ZrAgInSn (Pmmm)

The starting structure is a calculated one from the Alexandria database (agm005214375).

How was it computed?
The geometry is from r2SCAN (our DFT code, 500 eV cutoff) under symmetry constraints. Values from PBEsol (our DFT code) follow a separate relaxation.

Computing times, on virtual CPUs of a shared AMD EPYC server
Method | k-points | One run
r2SCAN (our DFT code) | 9×9×8 | 49 s on 1 CPU
PBEsol (our DFT code) | 9×9×8 | 32 s on 1 CPU
r2SCAN+SOC (our DFT code) | 9×9×8 | 55 s on 2 CPUs
OFR2 (VASP) | 9×9×8 | not given
HSE06 (our DFT code) | 7×7×7 | 59 s on 2 CPUs
One run is the wall time to compute the 4-atom cell from scratch, at fixed geometry with those k-points, plus any analysis of its bands, orbitals and charges, which differs between methods.

The plasma energy is the unscreened one, from the bands' slopes on the Fermi surface, which was sampled on a fine grid of its own, and not on the k-mesh. It is not the plasmon's energy, which is shifted by transitions between bands. Among metals that have been measured, Drude fits to optical data mostly come within 10% of such values for simple and noble metals. They are up to about 40% lower for transition metals and their compounds, and lower still for strongly correlated ones. The mean over directions is a root mean square. The resistivity is only the part that phonons cause in a perfect, ordered crystal, by the Boltzmann equation with harmonic phonons and no thermal expansion. In tests, half of 74 compounds measured 1.1 to 2 times r2SCAN's value, or 1.2 to 2.1 times PBEsol's, in part from their defects. A quarter measured more, carbides often several times as much, and a few about a third less than was computed. The mean over directions is the inverse of the mean conductivity, and is near a polycrystal's value.

Where are the atoms?
The crystal is orthorhombic (Pmmm). Its primitive cell in fractional coordinates:
a, b, c = 4.176, 4.393, 4.573 Å; α, β, γ = 90°, 90°, 90°
Zr 0 0 0
Ag 0 0.5 0.5
In 0.5 0 0.5
Sn 0.5 0.5 0

What does the calculation predict?
Formation energy (eV/atom): r2SCAN gives −0.288, PBEsol gives −0.331
Volume per atom (Å³): r2SCAN gives 20.98, PBEsol gives 20.37
Resistivity from phonons at 300 K (mean over directions), in μΩ cm: r2SCAN gives 15.7, PBEsol gives 14.6
Drude plasma energy (mean over directions), in eV: r2SCAN gives 5.15, PBEsol gives 5.16

It has no band gap in r2SCAN. It has none in HSE06 either.

What is known of its stability?
At 0 K, r2SCAN finds no imaginary vibration in a supercell of 108 atoms, though the machine-learned potential PET-OMAD-S finds it unstable, with imaginary vibration in a supercell of 32 atoms (down to 33i cm⁻¹).